Relaxed structures: Hf2Ge

In Hf2Ge, one Ge atom in 8 was replaced by Si, As or In. All runs used one cell of 24 atoms, in which the atoms and the lattice relaxed.

Hf2Ge (I4/mcm), relaxed in PBEsol+SOC (our DFT code):
{"group": "I4/mcm", "cell": {"a": 6.549, "c": 5.242}, "sites": [["Ge", "4a", 0, 0, 0.25], ["Hf", "8h", 0.1552, 0.3448, 0.5]]}

Hf2Ge (I4/mcm), relaxed in HISS (our DFT code):
{"group": "I4/mcm", "cell": {"a": 6.618, "c": 5.255}, "sites": [["Ge", "4a", 0, 0, 0.25], ["Hf", "8h", 0.1549, 0.3451, 0.5]]}

Si substituting for Ge in Hf2Ge (I4/mcm), 1 in 8, relaxed in r2SCAN (our DFT code):
{"group": "I422", "cell": {"a": 9.334, "c": 10.528}, "sites": [["Ge", "2b", 0, 0, 0.5], ["Ge", "4c", 0, 0.5, 0], ["Ge", "4d", 0, 0.5, 0.25], ["Ge", "4e", 0, 0, 0.2472], ["Hf", "16k", 0.0947, 0.2489, 0.8765], ["Hf", "16k", 0.0947, 0.2497, 0.3752], ["Si", "2a", 0, 0, 0]]}

Si substituting for Ge in Hf2Ge (I4/mcm), 1 in 8, relaxed in PBEsol (VASP):
{"group": "I422", "cell": {"a": 9.252, "c": 10.461}, "sites": [["Ge", "2b", 0, 0, 0.5], ["Ge", "4c", 0, 0.5, 0], ["Ge", "4d", 0, 0.5, 0.25], ["Ge", "4e", 0, 0, 0.2473], ["Hf", "16k", 0.0946, 0.249, 0.8764], ["Hf", "16k", 0.0946, 0.2496, 0.3752], ["Si", "2a", 0, 0, 0]]}

Si substituting for Ge in Hf2Ge (I4/mcm), 1 in 8, relaxed in PBEsol+SOC (our DFT code):
{"group": "I422", "cell": {"a": 9.254, "c": 10.459}, "sites": [["Ge", "2b", 0, 0, 0.5], ["Ge", "4c", 0, 0.5, 0], ["Ge", "4d", 0, 0.5, 0.25], ["Ge", "4e", 0, 0, 0.2474], ["Hf", "16k", 0.0945, 0.2489, 0.8764], ["Hf", "16k", 0.0946, 0.2496, 0.3752], ["Si", "2a", 0, 0, 0]]}

Si substituting for Ge in Hf2Ge (I4/mcm), 1 in 8, relaxed in HSE06 (our DFT code):
{"group": "I422", "cell": {"a": 9.37, "c": 10.526}, "sites": [["Ge", "2b", 0, 0, 0.5], ["Ge", "4c", 0, 0.5, 0], ["Ge", "4d", 0, 0.5, 0.25], ["Ge", "4e", 0, 0, 0.2475], ["Hf", "16k", 0.0949, 0.2489, 0.8766], ["Hf", "16k", 0.095, 0.2498, 0.3754], ["Si", "2a", 0, 0, 0]]}

As substituting for Ge in Hf2Ge (I4/mcm), 1 in 8, relaxed in r2SCAN (our DFT code):
{"group": "I422", "cell": {"a": 9.312, "c": 10.603}, "sites": [["As", "2a", 0, 0, 0], ["Ge", "2b", 0, 0, 0.5], ["Ge", "4c", 0, 0.5, 0], ["Ge", "4d", 0, 0.5, 0.25], ["Ge", "4e", 0, 0, 0.2536], ["Hf", "16k", 0.0939, 0.2495, 0.8742], ["Hf", "16k", 0.0951, 0.2503, 0.3747]]}

As substituting for Ge in Hf2Ge (I4/mcm), 1 in 8, relaxed in PBEsol (VASP):
{"group": "I422", "cell": {"a": 9.227, "c": 10.537}, "sites": [["As", "2a", 0, 0, 0], ["Ge", "2b", 0, 0, 0.5], ["Ge", "4c", 0, 0.5, 0], ["Ge", "4d", 0, 0.5, 0.25], ["Ge", "4e", 0, 0, 0.2534], ["Hf", "16k", 0.0938, 0.2495, 0.8744], ["Hf", "16k", 0.095, 0.2503, 0.3748]]}

As substituting for Ge in Hf2Ge (I4/mcm), 1 in 8, relaxed in PBEsol+SOC (our DFT code):
{"group": "I422", "cell": {"a": 9.229, "c": 10.535}, "sites": [["As", "2a", 0, 0, 0], ["Ge", "2b", 0, 0, 0.5], ["Ge", "4c", 0, 0.5, 0], ["Ge", "4d", 0, 0.5, 0.25], ["Ge", "4e", 0, 0, 0.2533], ["Hf", "16k", 0.0937, 0.2494, 0.8744], ["Hf", "16k", 0.0949, 0.2503, 0.3748]]}

As substituting for Ge in Hf2Ge (I4/mcm), 1 in 8, relaxed in HSE06 (our DFT code):
{"group": "I422", "cell": {"a": 9.351, "c": 10.583}, "sites": [["As", "2a", 0, 0, 0], ["Ge", "2b", 0, 0, 0.5], ["Ge", "4c", 0, 0.5, 0], ["Ge", "4d", 0, 0.5, 0.25], ["Ge", "4e", 0, 0, 0.2534], ["Hf", "16k", 0.0942, 0.2494, 0.8742], ["Hf", "16k", 0.0954, 0.2502, 0.3746]]}

In substituting for Ge in Hf2Ge (I4/mcm), 1 in 8, relaxed in r2SCAN (our DFT code):
{"group": "I422", "cell": {"a": 9.406, "c": 10.621}, "sites": [["Ge", "2b", 0, 0, 0.5], ["Ge", "4c", 0, 0.5, 0], ["Ge", "4d", 0, 0.5, 0.25], ["Ge", "4e", 0, 0, 0.2517], ["Hf", "16k", 0.094, 0.2498, 0.3749], ["Hf", "16k", 0.0975, 0.2544, 0.8716], ["In", "2a", 0, 0, 0]]}

In substituting for Ge in Hf2Ge (I4/mcm), 1 in 8, relaxed in PBEsol (VASP):
{"group": "I422", "cell": {"a": 9.318, "c": 10.554}, "sites": [["Ge", "2b", 0, 0, 0.5], ["Ge", "4c", 0, 0.5, 0], ["Ge", "4d", 0, 0.5, 0.25], ["Ge", "4e", 0, 0, 0.2517], ["Hf", "16k", 0.0938, 0.25, 0.3749], ["Hf", "16k", 0.0974, 0.2545, 0.8714], ["In", "2a", 0, 0, 0]]}

In substituting for Ge in Hf2Ge (I4/mcm), 1 in 8, relaxed in PBEsol+SOC (our DFT code):
{"group": "I422", "cell": {"a": 9.322, "c": 10.552}, "sites": [["Ge", "2b", 0, 0, 0.5], ["Ge", "4c", 0, 0.5, 0], ["Ge", "4d", 0, 0.5, 0.25], ["Ge", "4e", 0, 0, 0.2517], ["Hf", "16k", 0.0938, 0.2499, 0.3749], ["Hf", "16k", 0.0973, 0.2544, 0.8715], ["In", "2a", 0, 0, 0]]}

In substituting for Ge in Hf2Ge (I4/mcm), 1 in 8, relaxed in HSE06 (our DFT code):
{"group": "I422", "cell": {"a": 9.444, "c": 10.615}, "sites": [["Ge", "2b", 0, 0, 0.5], ["Ge", "4c", 0, 0.5, 0], ["Ge", "4d", 0, 0.5, 0.25], ["Ge", "4e", 0, 0, 0.2517], ["Hf", "16k", 0.0943, 0.2498, 0.3745], ["Hf", "16k", 0.0977, 0.2543, 0.8714], ["In", "2a", 0, 0, 0]]}

In substituting for Ge in Hf2Ge (I4/mcm), 1 in 8, relaxed in HISS (our DFT code):
{"group": "I422", "cell": {"a": 9.425, "c": 10.575}, "sites": [["Ge", "2b", 0, 0, 0.5], ["Ge", "4c", 0, 0.5, 0], ["Ge", "4d", 0, 0.5, 0.25], ["Ge", "4e", 0, 0, 0.2517], ["Hf", "16k", 0.0942, 0.2498, 0.3745], ["Hf", "16k", 0.0976, 0.2543, 0.8715], ["In", "2a", 0, 0, 0]]}
